Ir4In3Sn3 (P2/m)

This crystal was modelled from Ir2In3 (P-3m1) by making a 1 + 1 superlattice of In and Pb (11-20) planes, then replacing Pb by Sn.

We optimised the atoms and lattice with plane-wave r2SCAN in our DFT code, keeping the symmetry. For comparison we relaxed it with the hybrid HSE06 (our DFT code), PBEsol (our DFT code) and the machine-learned potential PET-MAD-S 1.6.

Computing times, on virtual CPUs of a shared AMD EPYC server
Method | k-points | One run
r2SCAN (our DFT code) | 7×6×4 | 90 s on 1 CPU
r2SCAN (VASP) | 7×6×4 | not given
PBEsol (our DFT code) | 7×6×4 | 63 s on 1 CPU
SCAN (VASP) | 7×6×4 | not given
rMS-RPBEl (VASP) | 7×6×4 | not given
HSE06 (our DFT code) | 7×6×4 | 85 s on 6 CPUs
PET-MAD-S 1.6 | n/a | 1.5 s on 1 CPU
One run is the wall time to compute the 10-atom cell from scratch, at fixed geometry with those k-points, plus any analysis of its bands, orbitals and charges, which differs between methods.

HSE06 tends to make a metal's bands too wide and its moments too large, so a GGA is often nearer to measurement. The density of states is a broadened average over interpolated bands, and can be 20% or more from the value at the Fermi level itself.

The crystal is monoclinic (P2/m). Its primitive cell in fractional coordinates:
a, b, c = 4.492, 5.559, 7.796 Å; α, β, γ = 90.13°, 90°, 90°
Sn 0 0 0
Sn 0 0.3457 0.6677
Sn 0 0.6543 0.3323
In 0.5 0 0.5
In 0.5 0.3549 0.1661
In 0.5 0.6451 0.8339
Ir 0 0.8308 0.6632
Ir 0.5 0.8444 0.1672
Ir 0 0.1692 0.3368
Ir 0.5 0.1556 0.8328

At 0 K, PBEsol finds no imaginary vibration at the zone centre.

Property | r2SCAN | HSE06 | PBEsol | PET-MAD-S 1.6
Formation energy (eV/atom) | −0.225 | −0.297 | −0.175 | −0.225
Volume per atom (Å³) | 19.47 | 19.28 | 19.28 | 19.46
Bulk modulus (GPa) | 151 | 158 | 151 | 133
Density of states at E_F (states/eV per atom) | 0.34 | 0.26 | 0.39 | n/a
Shear modulus (GPa) | 56 | 60 | 52 | 50
Debye temperature from elasticity (K) | 262 | 270 | 253 | 248
Highest phonon at Γ (cm⁻¹) | n/a | 204 | 203 | 197

It has no band gap in r2SCAN. It has none in HSE06 either.